Relaxed structures: SnGe2SeTe2

In SnGe2SeTe2, every Sn atom was replaced by Mn, Ni or Pb. Each began in the structure of SnGe2SeTe2, and the atoms and the lattice relaxed within its symmetry.

SnGe2SeTe2 (I4/mmm), unstable to distortion according to a learned potential, relaxed in PBEsol:
{"group": "I4/mmm", "cell": {"a": 4.186, "c": 17.771}, "sites": [["Ge", "4e", 0, 0, 0.3378], ["Se", "2b", 0, 0, 0.5], ["Sn", "2a", 0, 0, 0], ["Te", "4e", 0, 0, 0.1735]]}

MnGe2SeTe2 (I4/mmm), spin-polarized, not the ground state, unstable to distortion according to a learned potential, relaxed in PBEsol:
{"group": "I4/mmm", "cell": {"a": 4.082, "c": 17.012}, "sites": [["Ge", "4e", 0, 0, 0.3414], ["Mn", "2a", 0, 0, 0], ["Se", "2b", 0, 0, 0.5], ["Te", "4e", 0, 0, 0.1636]]}

NiGe2SeTe2 (I4/mmm), not the ground state, unstable to distortion according to a learned potential, relaxed in PBEsol (doubtful):
{"group": "I4/mmm", "cell": {"a": 3.996, "c": 16.271}, "sites": [["Ge", "4e", 0, 0, 0.3365], ["Ni", "2a", 0, 0, 0], ["Se", "2b", 0, 0, 0.5], ["Te", "4e", 0, 0, 0.1534]]}

PbGe2SeTe2 (I4/mmm), unstable to distortion according to a learned potential, relaxed in PBEsol:
{"group": "I4/mmm", "cell": {"a": 4.227, "c": 17.941}, "sites": [["Ge", "4e", 0, 0, 0.3377], ["Pb", "2a", 0, 0, 0], ["Se", "2b", 0, 0, 0.5], ["Te", "4e", 0, 0, 0.1757]]}

NiGe2SeTe2 (I4/mmm), held on the lattice of SnGe2SeTe2, relaxed in r2SCAN:
{"group": "I4/mmm", "cell": {"a": 4.236, "c": 18.011}, "sites": [["Ge", "4e", 0, 0, 0.359], ["Ni", "2a", 0, 0, 0], ["Se", "2b", 0, 0, 0.5], ["Te", "4e", 0, 0, 0.1417]]}

NiGe2SeTe2 (I4/mmm), held on the lattice of SnGe2SeTe2, relaxed in PBEsol:
{"group": "I4/mmm", "cell": {"a": 4.186, "c": 17.776}, "sites": [["Ge", "4e", 0, 0, 0.3547], ["Ni", "2a", 0, 0, 0], ["Se", "2b", 0, 0, 0.5], ["Te", "4e", 0, 0, 0.1423]]}
